Crystal record: EuCa3Zn2 (P4mm)

EuCa3Zn2 was modelled from SrCa3Zn2 (P4mm) by replacing Sr by Eu.

We optimised the atoms and lattice with plane-wave PBEsol in our DFT code, keeping the symmetry. We then ran PBEsol+U+SOC (VASP; U = 6 eV on Eu f) on the result. For comparison we relaxed it with the hybrid HSE06 (our DFT code).

Computing times, on virtual CPUs of a shared AMD EPYC server
Method | k-points | One run
PBEsol (our DFT code) | 10×10×3 | 74 s on 1 CPU
PBEsol+U+SOC (VASP) | 10×10×3 | not given
r2SCAN (our DFT code) | 10×10×3 | 2.5 min on 1 CPU
HSE06 (our DFT code) | 8×8×3 | 95 s on 8 CPUs
One run is the wall time to compute the 6-atom cell from scratch, at fixed geometry with those k-points, plus any analysis of its bands, orbitals and charges, which differs between methods.

PBEsol: Without U the 4f levels lie too near the Fermi level. HSE06: An open 4f shell can settle in one of several states, which need not be the lowest. PBEsol+U+SOC: An open 4f shell can settle in one of several states; the spins' axis needn't be the easy one; the orbital moments and any gap depend on which of an open shell's states the run finds, which needn't be the lowest. HSE06 tends to make a metal's bands too wide and its moments too large, so a GGA is often nearer to measurement. Bulk EuCa3Zn2 was computed with parallel spins. At its relaxed geometry under PBEsol, the lower of two antiparallel starts ends within 15 meV per magnetic atom, so the true order is left open.

{"space_group": "P4mm (No. 99)", "abc_angstrom": [3.66, 3.66, 13.006], "angles": [90, 90, 90], "sites": [["Ca", "1a", 0, 0, 0.2719], ["Ca", "1b", 0.5, 0.5, 0.5023], ["Ca", "1b", 0.5, 0.5, 0.7725], ["Zn", "1a", 0, 0, 0.6382], ["Zn", "1b", 0.5, 0.5, 0.1374], ["Eu", "1a", 0, 0, 0.0014]]}

Property | PBEsol | HSE06 | PBEsol+U+SOC
Formation energy (eV/atom) | −0.163 | −0.142 | n/a
Spin moment per atom (μB) | 1.19 | 1.22 | 1.21
Volume per atom (Å³) | 29.04 | 32.18 | n/a
Bulk modulus (GPa) | 27 | 23 | n/a

It has no band gap in PBEsol. It has none in HSE06 either. OFR2 in the program VASP has no result, as it failed a test of convergence.

At 0 K, PBEsol finds no imaginary vibration at the zone centre.